HfZrSbN (P-6m2)

HfZrSbN was built from HfZrSnN (P-6m2) by replacing Sn by Sb.

We optimised the atoms and lattice with plane-wave r2SCAN in our DFT code, keeping the symmetry. For comparison we relaxed it with PBEsol (our DFT code) and the machine-learned potential MACE-MPA-0.

Computing times, on virtual CPUs of a shared AMD EPYC server
Method | k-points | One run
r2SCAN (our DFT code) | 12×12×3 | 68 s on 1 CPU
PBEsol (our DFT code) | 12×12×3 | 46 s on 1 CPU
r2SCAN-L (VASP) | 12×12×3 | not given
LAK (VASP) | 12×12×3 | not given
HSE06 (our DFT code) | 10×10×3 | 53 s on 6 CPUs
MACE-MPA-0 | n/a | under 1 s on 1 CPU
One run is the wall time to compute the 8-atom cell from scratch, at fixed geometry with those k-points, plus any analysis of its bands, orbitals and charges, which differs between methods.

The resistivity is only the part that phonons cause in a perfect, ordered crystal, by the Boltzmann equation with harmonic phonons and no thermal expansion. In tests, half of 74 compounds measured 1.1 to 2 times r2SCAN's value, or 1.2 to 2.1 times PBEsol's, in part from their defects. A quarter measured more, carbides often several times as much, and a few about a third less than was computed. Spin-orbit coupling is left out, and can matter with Hf: in tests with Ta, W, Re, Ir and Pt, leaving it out put the resistivity 4 to 36% low. The mean over directions is the inverse of the mean conductivity, and is near a polycrystal's value.

data_HfZrSbN
_symmetry_space_group_name_H-M 'P-6m2'
_symmetry_Int_Tables_number 187
_cell_length_a 3.467
_cell_length_b 3.467
_cell_length_c 13.19
_cell_angle_alpha 90
_cell_angle_beta 90
_cell_angle_gamma 120
loop_
_atom_site_label
_atom_site_fract_x
_atom_site_fract_y
_atom_site_fract_z
N1 0.3333 0.6667 0.2572
Zr1 0 0 0.1647
Sb1 0.6667 0.3333 0
Sb2 0 0 0.5
Hf1 0.6667 0.3333 0.3375

Property | r2SCAN | PBEsol | MACE-MPA-0
Formation energy (eV/atom) | −1.167 | −1.194 | −1.080
Volume per atom (Å³) | 17.16 | 16.71 | 17.14
Resistivity from phonons at 300 K (mean over directions), in μΩ cm | 30.2 | 24.7 | n/a
Bulk modulus (GPa) | n/a | 161 | 173

It has no band gap in r2SCAN, and the states at the Fermi level are mainly Zr d and Hf d. It has none in HSE06 either.

At 0 K, r2SCAN finds no imaginary vibration in a supercell of 256 atoms.